Relaxed structures: K2YSbSe4

In K2YSbSe4, one Se atom in 16 (next to 1 Sb and 2 Y) was replaced by N, P or I. All runs used one cell of 32 atoms, in which the atoms and the lattice relaxed.

K2YSbSe4 (P2/m), relaxed in r2SCAN:
{"group": "P2/m", "cell": {"a": 7.326, "b": 4.199, "c": 7.978, "beta": 107.55}, "sites": [["K", "1a", 0, 0, 0], ["K", "1e", 0.5, 0.5, 0], ["Sb", "1g", 0.5, 0, 0.5], ["Se", "2m", 0.2342, 0, 0.7059], ["Se", "2n", 0.2623, 0.5, 0.2929], ["Y", "1f", 0, 0.5, 0.5]]}

K2YSbSe4 (P2/m), relaxed in PBEsol:
{"group": "P2/m", "cell": {"a": 7.255, "b": 4.15, "c": 7.904, "beta": 107.48}, "sites": [["K", "1a", 0, 0, 0], ["K", "1e", 0.5, 0.5, 0], ["Sb", "1g", 0.5, 0, 0.5], ["Se", "2m", 0.2342, 0, 0.7061], ["Se", "2n", 0.262, 0.5, 0.2926], ["Y", "1f", 0, 0.5, 0.5]]}

N substituting for Se (next to 1 Sb and 2 Y) in K2YSbSe4 (P2/m), 1 in 16, relaxed in r2SCAN:
32
Lattice="4.9522 0 7.6287 -7.3192 8.3281 -0.0368 -7.3192 -8.3281 -0.0368" pbc="T T T"
K -7.288 -4.109 0.008
K -10.944 -2.056 -0.004
K -3.639 -2.12 -0.015
K -10.944 2.056 -0.004
K -3.639 2.12 -0.015
K -7.288 4.109 0.008
Se -6.115 -6.248 2.147
Se -6.115 6.248 2.147
Se -6.061 -2.042 2.219
Se -9.58 0 2.161
Se -2.53 0 2.174
Se -6.061 2.042 2.219
Se -2.391 -4.131 2.272
Se -2.391 4.131 2.272
Sb -4.938 0 3.685
Y -8.531 -2.07 3.75
Y -8.531 2.07 3.75
Sb -4.671 -4.18 3.921
Y -1.089 -1.877 3.872
Sb 1.755 0 3.861
Y -1.089 1.877 3.872
Sb -4.671 4.18 3.921
N -0.117 0 4.687
Se -7.239 -4.223 5.337
Se -7.273 0 5.345
Se -7.239 4.223 5.337
Se -3.558 -6.109 5.443
Se -3.578 -2.057 5.372
Se -3.578 2.057 5.372
Se -3.558 6.109 5.443
K -2.261 0 7.556
K 4.907 0 7.583

N substituting for Se (next to 1 Sb and 2 Y) in K2YSbSe4 (P2/m), 1 in 16, relaxed in PBEsol:
32
Lattice="4.822 0 7.5584 -7.1746 8.2224 -0.0054 -7.1746 -8.2224 -0.0054" pbc="T T T"
K -7.203 -4.089 0.002
K -10.714 -2.054 0.023
K -3.603 -2.059 -0.001
K -7.129 0 0.027
K -10.714 2.054 0.023
K -3.603 2.059 -0.001
K -7.203 4.089 0.002
Se -5.965 -6.095 2.159
Se -5.986 -2.054 2.234
Se -9.496 0 2.218
Se -2.434 0 2.182
Se -5.986 2.054 2.234
Se -5.965 6.095 2.159
Se -2.365 -4.048 2.275
Se -2.365 4.048 2.275
Sb -4.683 -4.108 3.815
Y -8.403 -2.048 3.772
Sb -4.783 0 3.773
Y -8.403 2.048 3.772
Sb -4.683 4.108 3.815
Y -1.025 -1.834 3.876
Sb 1.908 0 3.862
Y -1.025 1.834 3.876
N 0.008 0 4.677
Se -7.137 -4.143 5.342
Se -7.141 0 5.344
Se -7.137 4.143 5.342
Se -3.58 -6.128 5.382
Se -3.491 -1.997 5.355
Se -3.491 1.997 5.355
Se -3.58 6.128 5.382
K -9.525 0 7.533

P substituting for Se (next to 1 Sb and 2 Y) in K2YSbSe4 (P2/m), 1 in 16, relaxed in r2SCAN:
32
Lattice="4.9023 0 7.6044 -7.3067 8.4454 0.0029 -7.3067 -8.4454 0.0029" pbc="T T T"
K -7.234 -4.22 0.029
K -10.94 -2.081 0.026
K -10.94 2.081 0.026
K -7.234 4.22 0.029
Se -6.133 -6.406 2.198
Se -2.378 -4.217 2.244
Se -6.086 -2.036 2.222
Se -9.682 0 2.235
Se -2.484 0 2.25
Se -6.086 2.036 2.222
Se -2.378 4.217 2.244
Se -6.133 6.406 2.198
Sb -4.958 0 3.658
Y -8.516 -2.076 3.785
Y -1.172 -2.092 3.817
Sb 2 0 3.799
Y -8.516 2.076 3.785
Y -1.172 2.092 3.817
Sb -4.719 -4.211 3.955
Sb -4.719 4.211 3.955
Se -7.226 -4.194 5.346
P -0.002 0 5.316
Se -7.226 4.194 5.346
Se -3.61 -6.239 5.389
Se -3.582 -2.203 5.401
Se -7.344 0 5.391
Se -3.582 2.203 5.401
Se -3.61 6.239 5.389
K 1.248 -2.113 7.583
K -2.402 0 7.565
K 4.805 0 7.553
K 1.248 2.113 7.583

P substituting for Se (next to 1 Sb and 2 Y) in K2YSbSe4 (P2/m), 1 in 16, relaxed in PBEsol:
32
Lattice="4.839 0 7.5523 -7.2102 8.2936 0.0015 -7.2102 -8.2936 0.0015" pbc="T T T"
K -10.792 -2.056 0.015
K -10.792 2.056 0.015
Se -6.005 -6.212 2.207
Se -2.394 -4.13 2.234
Se -6.006 -2.091 2.215
Se -9.576 0 2.226
Se -2.396 0 2.211
Se -6.006 2.091 2.215
Se -2.394 4.13 2.234
Se -6.005 6.212 2.207
Sb -4.773 -4.141 3.787
Y -8.404 -2.053 3.756
Y -1.146 -2.035 3.799
Sb -4.783 0 3.765
Y -1.146 2.035 3.799
Y -8.404 2.053 3.756
Sb -4.773 4.141 3.787
Sb 2.159 0 3.911
Se -3.581 -6.228 5.33
Se -7.181 -4.117 5.324
Se -3.551 -2.078 5.338
Se -7.188 0 5.333
P 0.039 0 5.291
Se -3.551 2.078 5.338
Se -7.181 4.117 5.324
Se -3.581 6.228 5.33
K -2.376 -4.152 7.548
K 1.224 -2.066 7.528
K -2.32 0 7.546
K 4.832 0 7.541
K 1.224 2.066 7.528
K -2.376 4.152 7.548

I substituting for Se (next to 1 Sb and 2 Y) in K2YSbSe4 (P2/m), 1 in 16, relaxed in r2SCAN:
32
Lattice="4.9193 0 7.557 -7.3644 8.6508 0.024 -7.3644 -8.6508 0.024" pbc="T T T"
K -3.622 -2.267 0.1
K -14.684 0 0.078
K -7.5 0 0.087
K -3.622 2.267 0.1
Se -2.46 -4.421 2.209
Se -6.157 -2.176 2.248
Se -6.157 2.176 2.248
Se -2.46 4.421 2.209
Se -6.193 -6.44 2.268
Se -9.774 0 2.269
Se -2.38 0 2.27
Se -6.193 6.44 2.268
Sb -5.033 -4.352 3.718
Y -1.329 -2.323 3.677
Y -1.329 2.323 3.677
Sb -5.033 4.352 3.718
Y -8.532 -2.168 3.844
Y -8.532 2.168 3.844
Sb -11.915 0 3.853
Sb -4.824 0 3.855
Se -3.616 -6.52 5.341
Se -3.651 -2.144 5.333
Se -3.651 2.144 5.333
Se -3.616 6.52 5.341
Se -7.397 -4.343 5.351
Se -7.346 0 5.359
Se -7.397 4.343 5.351
I -0.044 0 5.524
K -2.453 -4.293 7.564
K -6.166 -2.16 7.564
K -6.166 2.16 7.564
K -2.453 4.293 7.564

I substituting for Se (next to 1 Sb and 2 Y) in K2YSbSe4 (P2/m), 1 in 16, relaxed in PBEsol:
32
Lattice="4.854 0 7.5024 -7.2702 8.5247 0.0261 -7.2702 -8.5247 0.0261" pbc="T T T"
K 0.003 0 0.006
K -3.579 -2.232 0.104
K -7.413 0 0.081
K -3.579 2.232 0.104
Se -2.419 -4.358 2.193
Se -6.076 -2.117 2.243
Se -9.661 0 2.246
Se -6.076 2.117 2.243
Se -2.419 4.358 2.193
Se -6.094 -6.404 2.263
Se -2.37 0 2.26
Se -6.094 6.404 2.263
Y -1.3 -2.288 3.653
Sb -11.877 0 3.734
Y -1.3 2.288 3.653
Sb -4.896 -4.282 3.76
Y -8.436 -2.13 3.826
Sb -4.817 0 3.775
Y -8.436 2.13 3.826
Sb -4.896 4.282 3.76
Se -3.595 -6.393 5.3
Se -7.286 -4.282 5.32
Se -3.604 -2.148 5.293
Se -7.271 0 5.332
Se -3.604 2.148 5.293
Se -7.286 4.282 5.32
Se -3.595 6.393 5.3
I -0.048 0 5.463
K -2.395 -4.241 7.524
K -6.085 -2.125 7.51
K -6.085 2.125 7.51
K -2.395 4.241 7.524
